Relaxed structures: NiSi

The outermost plane of Ni on both faces of a (010) film of NiSi was replaced by Co, Pd or Pt. The film has 10 atoms in its cell. They relaxed, at the in-plane lattice that an earlier step gave it.

A (010) film of NiSi, about 8 Å thick, relaxed in PBEsol (VASP):
10
Lattice="4.6769 0 0 0 2.9636 0 0 0 19.5281" pbc="T T F"
Si 3.957 0 6.518
Ni 1.621 0 6.646
Si 0.727 1.482 8.105
Ni 3.077 1.482 8.16
Ni 1.57 0 9.764
Si 3.923 0 9.764
Si 0.727 1.482 11.423
Ni 3.077 1.482 11.368
Ni 1.621 0 12.882
Si 3.957 0 13.01

A (010) film of NiSi, about 8 Å thick, with Co for the outermost Ni, spin-polarized, relaxed in PBEsol (VASP):
10
Lattice="4.6769 0 0 0 2.9636 0 0 0 19.4914" pbc="T T F"
Si 3.948 0 6.553
Co 1.609 0 6.66
Si 0.731 1.482 8.076
Ni 3.078 1.482 8.185
Ni 1.574 0 9.746
Si 3.947 0 9.746
Ni 3.078 1.482 11.307
Si 0.731 1.482 11.416
Co 1.609 0 12.831
Si 3.948 0 12.938

A (010) film of NiSi, about 8 Å thick, with Pd for the outermost Ni, relaxed in PBEsol (VASP):
10
Lattice="4.6769 0 0 0 2.9636 0 0 0 19.4914" pbc="T T F"
Pd 1.622 0 6.392
Si 3.949 0 6.435
Si 0.723 1.482 8.101
Ni 3.087 1.482 8.133
Ni 1.575 0 9.746
Si 3.918 0 9.746
Si 0.723 1.482 11.39
Ni 3.087 1.482 11.358
Pd 1.622 0 13.099
Si 3.949 0 13.056

A (010) film of NiSi, about 8 Å thick, with Pt for the outermost Ni, relaxed in PBEsol (VASP):
10
Lattice="4.6769 0 0 0 2.9636 0 0 0 19.4914" pbc="T T F"
Pt 1.603 0 6.402
Si 3.939 0 6.382
Si 0.724 1.482 8.11
Ni 3.107 1.482 8.12
Ni 1.587 0 9.746
Si 3.923 0 9.746
Si 0.724 1.482 11.382
Ni 3.107 1.482 11.372
Pt 1.603 0 13.089
Si 3.939 0 13.11
